Relaxed structures: MgY2Te4

Films of MgY2Te4 were cut with (001) or (110) faces. Each has the bulk's composition, and bare surfaces. Indices refer to the conventional cell of the ordered crystal (C2/m). The in-plane lattice was held at the bulk's, and all atoms relaxed.

The (001) surface of MgY2Te4 (C2/m), 13.1 Å film, relaxed in HSE06:
14
Lattice="4.3147 0 0 -2.1574 7.8888 0 0 0 25.325" pbc="T T F"
Te 2.157 3.886 6.403
Y 2.157 1.574 7.931
Mg 2.157 4.67 9.052
Te 0 6.648 9.09
Te 0 2.41 9.796
Y 2.157 7.598 11.237
Te 2.157 4.717 12.152
Te 2.157 0.549 13.173
Y 0 5.557 14.088
Te 0 2.856 15.529
Te 2.157 6.507 16.235
Mg 2.157 0.597 16.273
Y 2.157 3.692 17.394
Te 2.157 1.38 18.922

The (001) surface of MgY2Te4 (C2/m), 13.1 Å film, relaxed in PBEsol:
14
Lattice="4.2542 0 0 -2.1271 7.8078 0 0 0 25.325" pbc="T T F"
Te 2.127 3.825 6.488
Y 2.127 1.518 8.027
Te 0 6.527 9.108
Mg 2.127 4.552 9.161
Te 0 2.382 9.898
Y 2.127 7.463 11.228
Te 2.127 4.621 12.197
Te 2.127 0.592 13.128
Y 0 5.557 14.097
Te 0 2.831 15.427
Mg 2.127 0.66 16.164
Te 2.127 6.493 16.217
Y 2.127 3.694 17.298
Te 2.127 1.388 18.837

The (001) surface of MgY2Te4 (C2/m), 13.1 Å film, relaxed in r2SCAN:
14
Lattice="4.3274 0 0 -2.1637 7.9126 0 0 0 25.325" pbc="T T F"
Te 2.164 3.892 6.388
Y 2.164 1.571 7.921
Mg 2.164 4.681 9.042
Te 0 6.657 9.073
Te 0 2.415 9.786
Y 2.164 7.618 11.226
Te 2.164 4.735 12.163
Te 2.164 0.547 13.162
Y 0 5.577 14.099
Te 0 2.868 15.539
Mg 2.164 0.601 16.283
Te 2.164 6.538 16.252
Y 2.164 3.711 17.404
Te 2.164 1.39 18.937

The (110) surface of MgY2Te4 (C2/m), 12.2 Å film, relaxed in HSE06:
21
Lattice="7.5462 -0.0012 0 -3.7207 7.2832 0 0 0 24.1753" pbc="T T F"
Te -2.68 6.317 6.35
Te 2.086 3.228 6.803
Y -0.13 5.118 7.218
Mg 0.583 1.264 8.029
Te 1.402 7.233 8.516
Y 3.586 5.051 8.79
Te -1.25 3.665 9.532
Te 1.131 0.186 10.59
Y 0.145 6.102 11.06
Te 2.404 4.062 11.462
Mg 0 2.528 12.088
Te 5.141 0.992 12.714
Y 3.68 6.235 13.116
Te -1.131 4.87 13.585
Te 1.25 1.39 14.643
Y 3.959 0.004 15.386
Te 2.423 5.104 15.659
Mg -0.584 3.791 16.146
Y -3.592 7.221 16.957
Te 5.46 1.826 17.372
Te -1.041 6.022 17.825

The (110) surface of MgY2Te4 (C2/m), 12.2 Å film, relaxed in PBEsol:
21
Lattice="7.4116 0 0 -3.6532 7.2208 0 0 0 24.1753" pbc="T T F"
Te -2.629 6.33 6.415
Te 2.099 3.225 6.869
Y -0.119 5.088 7.268
Mg 0.472 1.34 8.096
Te 1.346 7.22 8.58
Y 3.53 5.065 8.833
Te -1.24 3.605 9.549
Te 1.139 0.206 10.605
Y 0.149 6.011 11.088
Te 2.414 4.005 11.482
Mg 0 2.506 12.088
Te 4.997 1.008 12.693
Y 3.61 6.223 13.087
Te -1.139 4.807 13.57
Te 1.24 1.408 14.627
Y 0.228 7.169 15.342
Te 2.412 5.014 15.595
Mg -0.472 3.673 16.08
Y -3.534 7.146 16.908
Te 5.313 1.788 17.306
Te -1.024 5.904 17.76

The (110) surface of MgY2Te4 (C2/m), 12.2 Å film, relaxed in r2SCAN:
21
Lattice="7.5613 -0.0031 0 -3.7299 7.3061 0 0 0 24.1753" pbc="T T F"
Te -2.677 6.358 6.35
Te 2.096 3.226 6.815
Y -0.131 5.124 7.199
Mg 0.549 1.282 8.039
Te 1.391 7.249 8.503
Y 3.595 5.07 8.779
Te -1.258 3.668 9.517
Te 1.139 0.196 10.59
Y 0.14 6.118 11.058
Te 2.412 4.08 11.462
Mg -0.001 2.535 12.088
Te 5.147 0.988 12.713
Y 3.69 6.256 13.117
Te -1.141 4.875 13.585
Te 1.256 1.403 14.658
Y 3.964 -0.002 15.397
Te 2.438 5.124 15.672
Mg -0.551 3.789 16.137
Y -3.601 7.253 16.976
Te 5.463 1.842 17.36
Te -1.055 6.019 17.825
